Computed properties of Zn6S3Se2Te (P-4m2)

The starting structure is that of Zn2SSe (P-4m2), with 1/3 of the Se replaced by Te in one ordered arrangement.

How was it computed?
r2SCAN: meta-GGA DFT (our DFT code), gave the structure
HSE06: hybrid DFT (VASP), at the r2SCAN geometry

Computing times, on virtual CPUs of a shared AMD EPYC server
Method | k-points | One run
r2SCAN (our DFT code) | 7×7×2 | 2 min on 1 CPU
B1WC (VASP) | 4×4×1 | not given
HSE06 (VASP) | 4×4×1 | not given
One run is the wall time to compute the 12-atom cell from scratch, at fixed geometry with those k-points, plus any analysis of its bands, orbitals and charges, which differs between methods.

Spin-orbit coupling is left out of the properties listed below, though the crystal holds Te. The formation energy's elemental references include the S8 molecule. For the thermal conductivity, force constants were fitted to randomly displaced supercells, with k-meshes of their own, for the phonons' Boltzmann equation with three-phonon, four-phonon and isotope scattering. The crystal is perfect, ordered and at its 0 K volume, and conduction and scattering by electrons are left out. With r2SCAN or PBEsol, half of about 90 measured crystals came within a fifth and nine in ten within a factor of 2, not counting the softest and most anharmonic, for which no value is given. A random alloy can conduct several times less than an ordered one, and tens of times less if its masses differ widely. A learned potential lacks long-range dipole forces, and is typically 10 to 25% from DFT.

Where are the atoms?
The crystal is tetragonal (P-4m2). Its primitive cell in JSON:
{"lattice_angstrom": [[3.9706, 0.0, 0.0], [0.0, 3.9706, 0.0], [0.0, 0.0, 16.7401]], "species": ["S", "S", "S", "Zn", "Zn", "Zn", "Zn", "Zn", "Zn", "Se", "Se", "Te"], "fractional": [[0.5, 0.5, 0.0], [0.5, 0.5, 0.3239], [0.5, 0.5, 0.6761], [0.5, 0.0, 0.2471], [0.0, 0.5, 0.0767], [0.5, 0.0, 0.5989], [0.0, 0.5, 0.4011], [0.5, 0.0, 0.9233], [0.0, 0.5, 0.7529], [0.0, 0.0, 0.1619], [0.0, 0.0, 0.8381], [0.0, 0.0, 0.5]]}

What does the calculation predict?
Property | r2SCAN | HSE06
Band gap (eV) | 1.52 | 2.00
Formation energy (eV/atom) | −0.841 | n/a
Volume per atom (Å³) | 21.99 | n/a
Mean lattice thermal conductivity at 300 K (W/(m K)) | 13.00 | n/a

In r2SCAN the gap is indirect; the valence edge is mainly Te p. BEEF-vdW typically makes a semiconductor's gap 0.9 eV too narrow. BEEF-vdW in the program VASP disagrees on the band gap, giving 0.89 eV. The machine-learned potential PET-OMat-S disagrees on the mean lattice thermal conductivity at 300 K, giving 9.20 W/(m K).

What is known of its stability?
At 0 K, r2SCAN finds no imaginary vibration at the zone centre.